Relaxed structures: HfZr

The outermost plane of Hf on both faces of a (11-20) film of HfZr was replaced by Al, Fe or Ga. The film has 12 atoms in its cell. They relaxed, at the in-plane lattice that an earlier step gave it.

A (11-20) film of HfZr, about 10 Å thick, with Al for the outermost Hf, relaxed in PBE (GPAW):
12
Lattice="5.1239 0 0 0 5.573 0 0 0 20.7944" pbc="T T F"
Zr 0 2.673 6.543
Al 2.562 0.941 6.685
Zr 0 5.53 7.945
Hf 2.562 3.731 7.974
Hf 2.562 0.982 9.634
Zr 0 2.863 9.557
Zr 0 0.076 11.237
Hf 2.562 3.768 11.161
Hf 2.562 0.944 12.82
Zr 0 2.743 12.849
Al 2.562 3.728 14.109
Zr 0 5.46 14.251

A (11-20) film of HfZr, about 10 Å thick, with Fe for the outermost Hf, spin-polarized, relaxed in PBE (GPAW):
12
Lattice="5.1239 0 0 0 5.573 0 0 0 20.7944" pbc="T T F"
Zr 0 2.626 6.484
Fe 2.562 1.219 7.227
Hf 2.562 3.663 7.961
Zr 0 5.527 7.983
Zr 0 2.747 9.487
Hf 2.562 0.938 9.677
Hf 2.562 3.725 11.117
Zr 0 5.533 11.307
Hf 2.562 0.876 12.834
Zr 0 2.74 12.811
Fe 2.562 4.006 13.568
Zr 0 5.412 14.31
